Relaxed structures from a DFT study of interstitial W in InP (F-43m)

They can include metastable forms and reference structures, such as a clean host or a free molecule. Learned potentials proposed many of the starting structures, and made any amorphous part.

A periodic cell (In27P27W, charge +1, atomic moments summing to 2.2 μB), relaxed in r2SCAN+rVV10:
55
Lattice="-8.8286 0 8.8286 0 8.8286 8.8286 -8.8286 8.8286 0" pbc="T T T"
In -5.91 5.898 0.126
In -2.906 0.053 2.861
In -2.975 5.892 2.95
In -5.883 2.961 2.951
In -8.838 5.908 2.962
In -5.918 8.847 2.966
P -4.435 4.429 4.43
P -7.376 7.371 4.433
P -10.319 10.316 4.417
In -5.862 0.156 5.883
In -8.832 2.963 5.904
In -2.969 2.954 5.881
In -11.657 5.922 5.897
In -5.897 5.914 5.899
In -8.858 8.844 5.886
In -2.929 8.806 5.907
In -0.169 5.89 5.966
In -5.871 11.537 5.994
P -7.363 4.434 7.36
P -4.407 7.349 7.375
P -10.293 7.39 7.415
P -13.244 10.355 7.422
P -10.349 13.204 7.42
P -7.403 10.216 7.459
In -8.807 0.048 8.828
In -8.819 5.902 8.836
In -5.91 3 8.858
In -5.861 8.804 8.864
In -11.784 8.857 8.856
In -8.851 11.752 8.871
In -11.791 14.709 8.854
P -10.333 4.451 10.279
P -13.248 7.394 10.33
P -7.371 7.38 10.3
P -16.185 10.335 10.322
P -4.423 10.345 10.274
P -7.393 13.23 10.333
P -13.25 13.267 10.334
P -10.274 16.182 10.272
P -10.32 10.3 10.355
In -8.888 2.98 11.74
In -5.813 6.018 11.693
In -8.83 8.824 11.793
In -11.801 11.789 11.804
P -10.315 7.346 13.237
P -7.383 10.331 13.233
P -10.296 13.24 13.247
P -13.219 10.257 13.257
P -13.15 16.292 13.349
P -16.277 13.024 13.505
W -14.863 14.626 14.396
P -13.376 13.349 16.102
P -16.122 16.145 16.139
P -10.308 10.313 16.18
In -11.799 11.841 17.604

A periodic cell (In27P27W, charge +3, atomic moments summing to 0.8 μB), relaxed in r2SCAN+rVV10:
55
Lattice="-8.8286 0 8.8286 0 8.8286 8.8286 -8.8286 8.8286 0" pbc="T T T"
In -5.902 5.87 0.198
In -2.892 0.155 2.875
In -8.838 5.912 2.942
In -5.913 8.793 2.934
In -5.884 2.958 2.977
In -2.957 5.867 2.96
P -4.425 4.422 4.429
P -7.364 7.343 4.414
P -10.276 10.338 4.448
In -5.893 0.155 5.884
In -8.807 2.959 5.899
In -2.965 2.96 5.88
In -11.576 5.876 5.878
In -5.891 5.898 5.887
In -0.183 5.88 5.894
In -8.845 8.795 5.863
In -2.932 8.796 5.914
In -5.882 11.443 5.898
P -7.35 4.422 7.353
P -4.413 7.342 7.361
P -10.29 7.364 7.393
P -7.407 10.201 7.414
P -13.221 10.301 7.376
P -10.321 13.204 7.395
In -11.777 2.985 8.84
In -5.886 2.962 8.8
In -8.815 5.869 8.822
In -2.939 5.913 8.829
In -11.77 8.832 8.838
In -5.863 8.789 8.846
In -8.831 11.747 8.832
In -8.893 0.157 8.887
P -10.305 4.441 10.299
P -13.217 7.361 10.313
P -7.384 7.362 10.302
P -16.144 10.339 10.321
P -10.304 10.292 10.3
P -4.459 10.342 10.278
P -13.204 13.206 10.277
P -7.4 13.198 10.336
P -10.301 16.209 10.3
In -5.875 5.875 11.594
In -8.844 2.977 11.746
In -8.841 8.836 11.764
In -11.773 11.747 11.771
P -10.31 7.365 13.217
P -13.194 10.205 13.196
P -7.386 10.304 13.224
P -10.274 13.198 13.209
P -13.229 16.074 13.263
P -15.993 13.279 13.444
W -14.717 14.845 14.714
P -13.43 13.301 16
P -10.332 10.344 16.155
P -16.174 16.073 16.199

A periodic cell (In27P27W, charge +3, atomic moments summing to 2.3 μB), relaxed in r2SCAN+rVV10:
55
Lattice="-8.8286 0 8.8286 0 8.8286 8.8286 -8.8286 8.8286 0" pbc="T T T"
In -2.926 2.946 0.029
In -0.086 0.108 0.072
In -5.882 5.889 0.182
In -2.864 0.109 2.864
In -5.898 8.789 2.949
In -5.877 2.96 2.961
In -8.811 5.882 2.956
In -2.953 5.868 2.963
P -4.414 4.41 4.424
P -7.352 7.332 4.419
P -10.276 10.311 4.455
In -5.889 0.21 5.884
In -8.815 2.962 5.893
In -2.95 2.963 5.884
In -11.591 5.878 5.889
In -5.883 5.88 5.888
In -0.167 5.882 5.877
In -8.822 8.788 5.875
In -2.943 8.79 5.903
In -5.881 11.507 5.891
P -7.351 4.41 7.354
P -4.412 7.333 7.358
P -10.283 7.366 7.393
P -7.389 10.223 7.4
P -13.206 10.318 7.39
P -10.31 13.213 7.386
In -5.889 2.961 8.814
In -8.812 5.868 8.814
In -2.954 5.883 8.818
In -11.758 8.835 8.842
In -5.868 8.787 8.831
In -8.823 11.756 8.827
P -10.301 4.441 10.299
P -13.201 7.368 10.323
P -7.392 7.368 10.287
P -16.144 10.303 10.312
P -10.3 10.309 10.297
P -4.451 10.31 10.287
P -13.218 13.209 10.288
P -7.377 13.205 10.319
P -10.296 16.151 10.303
In -5.888 5.889 11.6
In -8.861 2.934 11.726
In -8.846 8.839 11.754
In -11.772 11.754 11.773
P -10.31 7.37 13.211
P -13.201 10.224 13.208
P -7.393 10.319 13.209
P -10.279 13.206 13.215
P -13.258 16.132 13.281
P -16.067 13.249 13.366
W -14.728 14.816 14.701
P -10.323 10.318 16.15
P -13.362 13.28 16.062
P -16.145 16.133 16.173

A periodic cell (In27P27W, charge +5, atomic moments summing to 0.7 μB), relaxed in r2SCAN+rVV10:
55
Lattice="-8.8286 0 8.8286 0 8.8286 8.8286 -8.8286 8.8286 0" pbc="T T T"
In -0.121 0.139 0.115
In -2.871 2.89 0.081
In -5.893 5.915 0.271
In -2.828 0.133 2.823
In -0.088 2.875 2.855
In -5.869 2.955 2.98
In -8.796 5.892 2.97
In -2.965 5.856 2.974
In -5.899 8.793 2.968
P -4.421 4.41 4.429
P -7.343 7.335 4.426
P -10.285 10.294 4.472
In -5.888 0.219 5.888
In -8.799 2.96 5.901
In -2.971 2.958 5.875
In -11.503 5.913 5.877
In -5.883 5.878 5.887
In -0.258 5.914 5.89
In -8.799 8.791 5.874
In -2.964 8.796 5.901
In -5.885 11.488 5.88
P -7.346 4.411 7.348
P -4.418 7.337 7.346
P -10.263 7.394 7.416
P -13.205 10.31 7.397
P -7.392 10.254 7.401
P -10.324 13.197 7.388
In -5.899 2.961 8.799
In -8.799 5.858 8.804
In -2.967 5.892 8.8
In -5.865 8.792 8.804
In -8.829 11.769 8.833
In -11.749 8.854 8.852
P -10.298 4.46 10.301
P -13.182 7.393 10.34
P -7.412 7.401 10.266
P -16.129 10.298 10.314
P -10.301 10.326 10.296
P -4.466 10.299 10.289
P -13.213 13.201 10.274
P -7.38 13.192 10.334
P -10.296 16.124 10.301
In -5.883 5.917 11.511
In -8.854 8.86 11.746
In -11.765 11.771 11.764
P -10.33 7.398 13.188
P -13.197 10.254 13.199
P -7.396 10.309 13.208
P -10.267 13.197 13.212
P -13.321 16.042 13.338
P -16.06 13.314 13.368
W -14.712 14.687 14.717
P -10.316 10.306 16.135
P -13.363 13.322 16.062
P -16.093 16.04 16.111

A periodic cell (In27P27W, charge +4, atomic moments summing to 1.5 μB), relaxed in r2SCAN+rVV10:
55
Lattice="-8.8286 0 8.8286 0 8.8286 8.8286 -8.8286 8.8286 0" pbc="T T T"
W -2.926 3.087 2.921
P -10.451 10.369 4.231
P -4.337 4.376 4.341
P -7.36 7.405 4.339
In -5.872 0.021 5.863
In -8.827 2.992 5.854
In -11.733 5.865 5.871
In -5.958 6.062 5.948
In -8.77 8.842 5.904
In -11.738 11.793 6.063
P -7.338 4.43 7.335
P -10.334 7.41 7.315
P -4.331 7.396 7.347
P -7.336 10.359 7.341
P -10.239 13.291 7.347
P -13.265 10.308 7.351
In -8.719 6.069 8.709
In -5.918 8.811 8.743
In -5.864 2.99 8.824
In -11.753 8.897 8.818
In -8.83 11.782 8.824
In -11.767 14.69 8.815
P -13.27 7.419 10.22
P -16.157 10.292 10.245
P -7.358 13.299 10.231
P -10.239 16.131 10.232
P -10.314 4.358 10.321
P -7.312 7.399 10.338
P -10.289 10.334 10.283
P -13.224 13.248 10.287
P -4.231 10.36 10.458
In -11.738 6.153 11.705
In -14.677 8.881 11.749
In -8.822 8.897 11.74
In -6.068 11.802 11.723
In -14.691 14.689 11.746
In -17.435 11.794 11.765
In -11.754 11.797 11.751
In -8.819 14.701 11.766
In -11.761 17.35 11.764
P -10.243 7.414 13.239
P -13.225 10.331 13.21
P -10.288 13.252 13.218
P -7.351 10.311 13.253
P -16.156 13.284 13.271
P -13.279 16.12 13.289
In -8.804 5.94 14.7
In -11.758 8.884 14.653
In -14.677 11.779 14.68
P -10.258 10.297 16.14
P -13.269 13.29 16.156
P -16.183 16.239 16.156
In -11.784 11.781 17.438
In -8.827 8.846 17.634
In -14.728 14.771 17.604

A periodic cell (In27P27W, charge +1, atomic moments summing to 2.1 μB), relaxed in r2SCAN+rVV10:
55
Lattice="-8.8286 0 8.8286 0 8.8286 8.8286 -8.8286 8.8286 0" pbc="T T T"
W -5.902 6.08 2.926
P -4.583 4.474 4.23
P -10.347 10.332 4.371
P -7.428 7.291 4.468
In -3.012 3.015 5.82
In -11.76 5.895 5.889
In -2.955 8.803 5.861
In -8.872 8.965 5.904
In -8.841 14.666 5.874
In -5.932 5.895 5.994
P -4.402 7.336 7.35
P -10.307 7.391 7.347
P -13.279 10.329 7.314
P -10.315 13.212 7.339
P -7.393 4.374 7.358
P -7.335 10.338 7.376
In -5.9 2.94 8.823
In -8.85 5.895 8.797
In -5.91 8.792 8.791
In -0.014 8.799 8.804
In -11.748 8.962 8.787
In -2.947 11.734 8.806
In -11.782 14.672 8.805
In -8.789 11.856 8.856
P -10.286 4.367 10.249
P -13.173 7.285 10.246
P -4.368 10.195 10.244
P -7.369 7.333 10.277
P -16.22 10.286 10.264
P -10.269 10.339 10.318
P -13.26 13.229 10.288
P -10.312 16.15 10.258
P -7.191 13.262 10.46
In -11.641 5.879 11.725
In -8.852 8.79 11.74
In -14.735 8.927 11.746
In -8.831 2.937 11.754
In -5.897 5.882 11.754
In -5.87 11.489 11.769
In -11.793 11.773 11.758
In -8.953 14.713 11.787
In -11.75 17.602 11.772
P -13.244 10.284 13.234
P -16.189 13.227 13.219
P -13.242 16.154 13.235
P -10.292 7.333 13.251
P -7.395 10.196 13.276
P -10.323 13.202 13.257
In -8.831 11.737 14.695
In -14.717 11.774 14.688
In -14.702 17.603 14.73
P -10.307 10.267 16.16
P -13.219 13.205 16.158
P -16.215 16.149 16.167
In -14.681 14.722 17.535

A periodic cell (In27P27W, charge +1, atomic moments summing to 2.2 μB), relaxed in r2SCAN+rVV10:
55
Lattice="-8.8286 0 8.8286 0 8.8286 8.8286 -8.8286 8.8286 0" pbc="T T T"
In -0.021 2.885 2.906
In -2.978 5.84 2.912
P -4.452 4.37 4.379
P -10.359 10.276 4.364
P -7.421 7.355 4.569
W -5.741 8.722 5.637
In -2.981 2.914 5.849
In -5.957 5.691 5.88
In -9.073 8.777 5.914
P -7.315 10.129 7.238
P -4.631 7.406 7.313
P -13.274 10.263 7.314
P -10.309 13.209 7.283
P -7.434 4.33 7.37
P -10.414 7.268 7.392
In -2.933 5.94 8.705
In -8.812 11.737 8.728
In -8.886 5.834 8.817
In -11.844 8.804 8.815
In -14.724 11.727 8.799
In -2.974 11.72 8.789
In -5.981 8.793 8.994
P -10.3 10.261 10.216
P -7.362 13.207 10.228
P -13.271 13.296 10.171
P -10.314 16.193 10.225
P -10.339 4.342 10.28
P -13.273 7.278 10.252
P -7.459 7.28 10.335
P -16.197 10.26 10.265
P -4.436 10.284 10.294
In -14.629 8.853 11.637
In -11.675 11.923 11.567
In -5.902 5.848 11.736
In -2.972 8.784 11.725
In -5.934 11.751 11.736
In -8.791 14.772 11.664
In -8.895 8.813 11.762
P -13.111 10.373 13.109
P -10.316 7.28 13.205
P -7.392 10.268 13.2
P -16.196 13.176 13.185
P -10.257 13.284 13.176
P -13.271 16.149 13.197
In -11.676 8.86 14.586
In -8.873 11.742 14.649
In -14.69 11.772 14.629
In -11.807 14.669 14.647
In -5.911 8.804 14.66
In -17.644 14.664 14.66
P -13.248 13.18 16.132
P -16.195 16.144 16.126
P -10.311 10.27 16.153
In -8.817 8.804 17.595
In -14.73 14.664 17.574

A periodic cell (In27P27W, atomic moments summing to 1.5 μB), relaxed in r2SCAN+rVV10:
55
Lattice="-8.8286 0 8.8286 0 8.8286 8.8286 -8.8286 8.8286 0" pbc="T T T"
In -5.961 5.893 0.153
In -2.904 0.172 2.921
In -2.94 5.88 2.938
In -5.907 8.829 2.933
In -5.887 2.953 2.964
P -4.423 4.43 4.424
P -7.373 7.357 4.41
P -10.238 10.393 4.427
In -11.653 5.924 5.824
In -5.927 0.099 5.86
In -8.844 2.972 5.9
In -2.957 2.957 5.885
In -5.892 5.911 5.892
In -8.849 8.837 5.871
In -2.923 8.821 5.915
In -5.881 11.588 5.91
In -0.121 5.933 5.964
P -13.267 10.316 7.338
P -7.364 4.434 7.359
P -10.297 7.372 7.367
P -4.406 7.352 7.379
P -7.388 10.242 7.407
P -10.33 13.209 7.389
In -8.835 0.167 8.847
In -5.893 2.961 8.816
In -8.851 5.888 8.836
In -11.822 8.825 8.798
In -8.853 11.745 8.846
In -5.868 8.822 8.862
In -11.741 14.747 8.861
P -10.31 4.414 10.297
P -13.243 7.357 10.32
P -7.382 7.364 10.29
P -10.327 10.256 10.301
P -4.427 10.373 10.263
P -13.223 13.217 10.271
P -7.405 13.193 10.35
P -10.292 16.27 10.297
P -16.17 10.382 10.359
In -5.811 5.952 11.643
In -8.748 3.126 11.84
In -8.828 8.828 11.793
In -11.782 11.757 11.767
In -8.865 14.749 11.753
P -13.078 16.11 13.097
P -10.318 7.354 13.242
P -13.211 10.243 13.229
P -7.392 10.343 13.241
P -10.286 13.213 13.216
P -15.994 13.359 13.433
W -14.752 15.073 14.666
P -13.434 13.412 16.015
P -10.355 10.373 16.187
P -16.313 16.085 16.353
In -11.87 11.934 17.578

A periodic cell (In27P27W, atomic moments summing to 1.4 μB), relaxed in r2SCAN+rVV10:
55
Lattice="-8.8286 0 8.8286 0 8.8286 8.8286 -8.8286 8.8286 0" pbc="T T T"
In -8.958 8.874 0.177
In -0.162 3.088 3.066
In -6.05 8.902 3.089
P -4.465 4.549 4.27
P -10.388 10.296 4.429
P -7.434 7.304 4.461
In -2.942 3.151 5.713
In -14.416 8.807 5.658
In -8.764 2.866 5.899
In -5.918 5.859 5.904
In -8.864 8.849 5.865
P -10.179 7.204 7.277
P -4.428 7.342 7.334
P -7.381 10.3 7.329
P -12.982 10.393 7.27
P -10.273 13.322 7.288
P -7.269 4.276 7.387
W -14.383 8.681 8.361
In -11.554 8.765 8.63
In -8.742 5.78 8.808
In -3.002 5.829 8.799
In -5.901 8.823 8.788
In -8.883 11.779 8.763
In -5.91 14.602 8.798
In -14.774 11.509 8.896
P -13.279 13.106 10.224
P -10.369 4.494 10.284
P -7.34 7.324 10.262
P -13.471 7.575 10.262
P -10.28 10.25 10.254
P -4.427 10.295 10.26
P -7.4 13.214 10.277
P -10.382 16.099 10.325
P -16.4 10.381 10.512
In -5.891 5.79 11.667
In -11.825 6.086 11.656
In -8.771 8.845 11.739
In -2.958 8.827 11.719
In -11.786 11.708 11.725
In -5.891 11.771 11.729
In -8.865 14.676 11.777
P -13.159 16.03 13.083
P -10.312 7.437 13.201
P -7.264 10.252 13.232
P -10.264 13.107 13.22
P -13.268 10.316 13.269
P -16.205 13.322 13.276
In -8.797 6.058 14.701
In -11.782 8.854 14.723
In -14.75 11.798 14.702
In -11.734 14.641 14.658
P -10.301 10.293 16.208
P -13.237 13.224 16.158
P -16.262 16.296 16.383
In -11.774 11.782 17.646

A periodic cell (In27P27W, charge -1, atomic moments summing to 0.8 μB), relaxed in r2SCAN+rVV10:
55
Lattice="-8.8286 0 8.8286 0 8.8286 8.8286 -8.8286 8.8286 0" pbc="T T T"
In -3.709 6.573 3.67
P -10.27 10.286 4.33
P -4.438 4.226 4.383
P -7.383 7.255 4.532
W -5.333 8.183 5.287
In -8.823 8.857 5.824
In -11.73 11.705 5.832
In -5.977 5.481 5.91
P -10.226 7.322 7.261
P -4.555 7.277 7.326
P -13.211 10.261 7.316
P -7.318 10.332 7.264
P -10.281 13.234 7.268
P -7.47 4.255 7.444
In -11.676 8.789 8.697
In -2.927 5.871 8.751
In -5.883 8.858 8.765
In -14.679 11.708 8.82
In -8.801 11.793 8.753
In -11.71 3.041 8.87
In -8.907 5.831 8.868
P -13.139 7.333 10.118
P -7.302 7.323 10.19
P -10.235 10.257 10.201
P -4.378 10.274 10.218
P -13.2 13.206 10.246
P -7.306 13.228 10.235
P -10.268 16.144 10.242
P -16.22 10.313 10.284
P -10.454 4.587 10.415
In -14.561 8.889 11.487
In -8.738 8.789 11.648
In -8.905 3.043 11.667
In -5.853 5.881 11.696
In -2.916 8.814 11.699
In -11.736 11.673 11.69
In -5.88 11.691 11.678
In -8.781 14.687 11.718
P -10.159 7.335 13.115
P -7.355 10.262 13.182
P -10.285 13.199 13.168
P -16.179 13.267 13.161
P -13.215 16.174 13.178
P -13.251 10.379 13.301
In -8.791 5.892 14.647
In -11.503 8.874 14.572
In -11.736 14.708 14.643
In -5.86 8.819 14.652
In -8.862 11.707 14.656
In -14.697 11.899 14.663
P -13.196 13.269 16.148
P -16.164 16.184 16.133
P -10.299 10.307 16.219
In -14.681 14.724 17.586
In -17.625 17.644 17.619

A periodic cell (In27P27W, charge -1, atomic moments summing to 0.7 μB), relaxed in r2SCAN+rVV10:
55
Lattice="-8.8286 0 8.8286 0 8.8286 8.8286 -8.8286 8.8286 0" pbc="T T T"
In -5.864 2.866 3.018
In -0.108 2.995 3
In -2.972 5.852 3.02
P -7.258 7.312 4.292
P -10.308 10.134 4.315
P -4.415 4.355 4.488
In -8.617 8.87 5.716
In -8.812 2.991 5.879
In -0.103 5.831 5.899
In -5.883 5.901 5.88
In -11.897 11.633 5.967
W -12.049 8.903 6.109
In -14.767 8.722 6.213
P -10.321 7.64 7.13
P -4.423 7.382 7.349
P -7.325 10.349 7.312
P -10.378 13.138 7.325
P -7.515 4.621 7.358
P -13.526 10.349 7.735
In -8.775 0.099 8.792
In -11.775 3.043 8.781
In -2.962 5.855 8.77
In -8.994 6.132 8.823
In -5.893 8.878 8.816
In -8.868 11.731 8.806
In -5.909 14.678 8.844
In -6.034 3.277 8.914
In -11.976 8.866 8.989
P -10.153 16.091 10.089
P -4.396 10.371 10.226
P -10.325 4.491 10.291
P -7.383 7.45 10.319
P -10.328 10.283 10.329
P -16.226 10.425 10.318
P -7.34 13.122 10.315
P -13.297 7.272 10.38
P -13.27 13.418 10.414
In -2.777 8.805 11.394
In -14.72 8.906 11.698
In -11.786 11.831 11.748
In -8.796 14.688 11.711
In -5.885 6.112 11.897
In -8.814 8.9 11.851
P -12.987 16.446 13.092
P -13.248 10.338 13.218
P -16.207 13.314 13.229
P -10.294 13.287 13.231
P -10.322 7.373 13.259
P -7.291 10.24 13.399
In -11.806 14.775 14.648
In -11.786 8.872 14.71
In -14.716 11.839 14.67
P -13.246 13.31 16.123
P -10.308 10.355 16.169
P -16.318 16.063 16.261

A periodic cell (In27P27W, charge -1, atomic moments summing to 2.2 μB), relaxed in r2SCAN+rVV10:
55
Lattice="-8.8286 0 8.8286 0 8.8286 8.8286 -8.8286 8.8286 0" pbc="T T T"
In -3.703 6.635 3.661
P -10.276 10.281 4.346
P -4.49 4.335 4.444
P -7.395 7.331 4.389
W -5.35 8.353 5.266
In -2.925 2.911 5.81
In -8.875 8.772 5.828
In -6.03 5.66 5.95
P -10.28 7.284 7.307
P -4.468 7.362 7.323
P -7.28 10.2 7.251
P -13.23 10.283 7.301
P -10.257 13.204 7.267
P -7.488 4.35 7.443
In -2.905 5.893 8.696
In -11.725 8.8 8.71
In -8.75 11.735 8.704
In -5.874 2.924 8.78
In -11.686 3.039 8.917
In -8.972 5.814 8.941
In -5.867 8.783 8.862
P -13.182 7.316 10.112
P -10.219 10.246 10.178
P -16.238 10.35 10.237
P -13.208 13.248 10.195
P -7.305 13.198 10.213
P -10.284 16.153 10.233
P -7.353 7.292 10.262
P -4.378 10.287 10.257
P -10.509 4.591 10.498
In -14.653 8.875 11.442
In -11.669 11.785 11.586
In -8.926 3.029 11.656
In -8.776 8.801 11.707
In -2.921 8.807 11.719
In -5.862 11.735 11.72
In -14.693 14.666 11.722
In -8.771 14.695 11.667
P -13.074 10.366 13.147
P -10.169 7.327 13.19
P -7.349 10.282 13.2
P -16.138 13.152 13.172
P -10.258 13.225 13.153
P -13.222 16.146 13.189
In -14.628 11.716 14.622
In -17.581 14.651 14.628
In -5.871 8.803 14.659
In -11.488 8.865 14.695
In -8.842 11.748 14.665
In -11.753 14.661 14.652
P -13.191 13.163 16.127
P -16.162 16.146 16.132
P -10.257 10.35 16.248
In -14.661 14.66 17.551
In -17.621 17.627 17.614

A periodic cell (In27P27W, atomic moments summing to 1.6 μB), relaxed in r2SCAN+rVV10:
55
Lattice="-8.8286 0 8.8286 0 8.8286 8.8286 -8.8286 8.8286 0" pbc="T T T"
In -3.711 6.595 3.649
P -4.476 4.298 4.448
P -10.26 10.253 4.353
P -7.399 7.21 4.51
W -5.414 8.316 5.224
In -11.727 11.713 5.821
In -8.857 8.788 5.865
In -6.036 5.537 5.972
P -4.522 7.378 7.243
P -10.272 7.283 7.297
P -7.282 10.242 7.262
P -13.222 10.268 7.293
P -10.26 13.213 7.262
P -7.512 4.293 7.487
In -2.905 5.909 8.681
In -11.705 8.805 8.697
In -8.762 11.76 8.718
In -14.682 11.721 8.78
In -11.718 3.04 8.921
In -8.961 5.835 8.943
In -5.881 8.812 8.854
P -13.165 7.324 10.108
P -16.226 10.345 10.245
P -10.225 10.253 10.176
P -7.303 13.214 10.214
P -13.216 13.266 10.168
P -10.284 16.172 10.213
P -7.338 7.308 10.259
P -4.39 10.281 10.269
P -10.486 4.577 10.494
In -14.593 8.909 11.422
In -11.686 11.795 11.555
In -8.802 14.691 11.642
In -8.906 3.02 11.685
In -8.781 8.809 11.696
In -2.923 8.806 11.72
In -5.889 11.729 11.718
In -14.682 14.685 11.719
P -10.273 13.217 13.143
P -10.185 7.321 13.177
P -7.363 10.276 13.201
P -13.061 10.367 13.229
P -16.124 13.179 13.177
P -13.218 16.154 13.185
In -5.864 8.809 14.642
In -11.445 8.917 14.64
In -17.581 14.66 14.635
In -11.753 14.676 14.64
In -8.857 11.74 14.658
In -14.635 11.767 14.657
P -13.19 13.206 16.137
P -16.155 16.161 16.113
P -10.258 10.354 16.271
In -14.676 14.687 17.551
In -17.597 17.628 17.602

A periodic cell (In64P64W, charge -1, atomic moments summing to 0.8 μB), relaxed in r2SCAN+rVV10:
129
Lattice="-11.7714 0 11.7714 0 11.7714 11.7714 -11.7714 11.7714 0" pbc="T T T"
In -0.015 0.025 0.018
In -8.843 8.828 0.019
In -11.779 8.835 2.948
In -2.957 0.01 2.954
In -8.791 5.885 2.958
In -8.878 11.826 2.977
In -3.721 6.593 3.717
P -4.43 4.23 4.422
P -10.327 10.318 4.424
P -13.218 13.232 4.395
P -7.428 7.294 4.613
W -5.359 8.217 5.342
In -5.902 0.001 5.899
In -5.968 5.504 5.946
In -11.774 5.889 5.896
In -14.721 8.836 5.896
In -8.896 8.861 5.928
In -11.784 11.788 5.891
In -14.685 14.646 5.889
P -7.355 10.333 7.346
P -13.251 16.188 7.334
P -4.592 7.325 7.405
P -10.331 7.361 7.386
P -13.249 10.308 7.368
P -16.198 13.23 7.382
P -10.315 13.264 7.364
P -7.488 4.305 7.499
In -14.718 5.892 8.837
In -2.961 5.89 8.792
In -17.665 8.834 8.845
In -11.777 8.835 8.84
In -14.727 11.767 8.844
In -8.834 11.798 8.827
In -11.789 14.735 8.832
In -8.841 17.675 8.844
In -11.789 2.943 8.856
In -8.9 5.905 8.897
In -5.936 8.865 8.882
In -2.977 11.824 8.883
In -17.667 14.667 8.889
In -5.892 14.757 8.867
In -11.775 20.598 8.862
P -13.195 7.327 10.28
P -7.386 7.362 10.323
P -16.191 10.302 10.318
P -10.298 10.318 10.295
P -4.43 10.313 10.323
P -19.152 13.215 10.341
P -13.255 13.252 10.303
P -7.369 13.26 10.312
P -16.194 16.193 10.297
P -10.314 16.196 10.312
P -13.269 19.119 10.301
P -10.353 4.414 10.352
In -14.654 8.81 11.698
In -8.856 2.945 11.788
In -5.898 5.892 11.772
In -8.843 8.834 11.774
In -2.952 8.836 11.777
In -17.665 11.769 11.796
In -11.77 11.786 11.768
In -5.897 11.784 11.78
In -14.729 14.719 11.779
In -8.836 14.732 11.786
In -11.785 17.667 11.787
In -14.641 3.048 11.883
In -11.884 5.802 11.882
P -16.122 7.341 13.104
P -10.283 7.327 13.195
P -13.22 10.274 13.221
P -7.373 10.306 13.25
P -4.399 13.227 13.211
P -19.132 16.189 13.243
P -7.334 16.184 13.246
P -16.196 19.132 13.248
P -19.189 10.348 13.262
P -16.182 13.233 13.261
P -22.115 13.28 13.267
P -10.306 13.251 13.255
P -13.253 16.183 13.255
P -10.298 19.119 13.269
P -13.253 22.072 13.252
P -13.452 4.615 13.45
In -17.545 8.9 14.482
In -11.883 3.05 14.639
In -8.839 5.894 14.718
In -11.702 8.808 14.659
In -5.899 8.836 14.72
In -14.712 11.707 14.701
In -8.85 11.765 14.729
In -5.894 14.638 14.68
In -17.659 14.725 14.711
In -11.784 14.713 14.733
In -14.722 17.663 14.721
P -13.107 7.337 16.126
P -10.322 10.301 16.195
P -13.268 13.226 16.183
P -7.386 13.23 16.198
P -19.168 13.305 16.189
P -22.082 16.177 16.164
P -16.195 16.193 16.195
P -10.298 16.189 16.195
P -19.14 19.137 16.196
P -13.248 19.132 16.195
P -16.199 22.074 16.198
P -16.232 10.424 16.301
In -14.464 8.896 17.562
In -23.512 17.647 17.647
In -8.846 8.835 17.667
In -11.804 11.764 17.671
In -17.688 11.915 17.695
In -14.713 14.722 17.66
In -8.886 14.67 17.673
In -20.634 14.756 17.662
In -17.669 17.667 17.668
P -19.144 16.203 19.146
P -13.243 16.186 19.131
P -22.084 19.136 19.147
P -16.195 19.137 19.139
P -19.144 22.071 19.145
P -13.251 10.341 19.212
P -10.34 13.213 19.153
P -16.189 13.309 19.178
In -20.62 23.534 20.622
P -13.265 13.279 22.118
P -16.163 16.178 22.085
P -19.142 19.136 22.087
P -22.087 22.07 22.103
In -17.645 17.649 23.514
